Relaxed structures: MgZn3O4

One point defect at a time was put into strained MgZn3O4: Zn vacancy (site 1 of 3); Zn vacancy (site 3 of 3). The perfect cell has 32 atoms. Its lattice was held, and the atoms relaxed.

A neutral Zn vacancy (site 1 of 3) in MgZn3O4 (Cm), under -2.4% of biaxial strain in the (11-20) plane, 32-atom cell, spin-polarized, relaxed in PBEsol:
31
Lattice="0 -5.4878 -3.3376 0 5.4878 -3.3376 10.1002 0 -3.3376" pbc="T T T"
Zn 7.617 -0.911 -8.355
O 8.205 0.906 -8.218
Zn 9.999 -1.877 -6.675
Mg 5.155 -1.785 -6.675
O 8.086 -1.724 -6.675
O 5.634 1.829 -6.675
Zn 7.591 1.835 -6.675
O 8.188 3.7 -6.675
O 3.1 0.919 -5.063
O 8.205 0.906 -5.132
Mg 5.108 -4.558 -4.981
O 0.551 -0.979 -4.985
Zn 2.517 -0.937 -4.999
O 5.652 -0.931 -4.995
Zn 7.617 -0.911 -4.996
Zn 0.025 0.933 -4.986
Mg 5.108 0.93 -5.031
O 5.652 4.557 -5.018
O 0.565 -3.709 -3.338
Zn 2.527 -3.655 -3.338
O 3.121 -1.787 -3.338
Mg 5.099 -1.787 -3.338
O 0.739 1.779 -3.338
Zn 2.803 1.813 -3.338
O 5.132 1.799 -3.338
Zn 0.077 3.629 -3.338
O 3.123 3.76 -3.338
O 0.551 -0.979 -1.69
Zn 2.517 -0.937 -1.676
Zn 0.025 0.933 -1.689
O 3.1 0.919 -1.612

A neutral Zn vacancy (site 3 of 3) in MgZn3O4 (Cm), under -2.4% of biaxial strain in the (11-20) plane, 32-atom cell, spin-polarized, relaxed in PBEsol:
31
Lattice="0 -5.4878 -3.3376 0 5.4878 -3.3376 10.1002 0 -3.3376" pbc="T T T"
O 8.164 0.944 -8.357
Zn 7.584 -0.928 -8.349
Zn 7.581 -3.679 -6.675
Mg 5.064 -1.823 -6.675
O 8.142 -1.792 -6.675
O 3.102 -1.681 -6.675
O 5.658 1.805 -6.675
Zn 7.626 1.814 -6.675
O 8.167 3.709 -6.675
O 3.124 0.883 -5.136
Mg 5.081 -4.553 -5.006
O 0.569 -0.954 -5.002
Zn 2.55 -0.927 -5.01
O 5.625 -0.949 -5.006
Zn 7.584 -0.928 -5.002
Zn 0.066 0.941 -4.989
Mg 5.081 0.935 -5.007
O 8.164 0.944 -4.994
O 5.625 4.539 -5.006
O 3.124 -4.605 -4.877
O 0.563 -3.687 -3.338
Zn 2.546 -3.667 -3.338
Zn 0.01 -1.811 -3.338
O 3.108 -1.791 -3.338
Mg 5.106 -1.815 -3.338
O 0.429 1.786 -3.338
O 5.628 1.796 -3.338
Zn 0.071 3.647 -3.338
O 0.569 -0.954 -1.673
Zn 2.55 -0.927 -1.665
Zn 0.066 0.941 -1.686
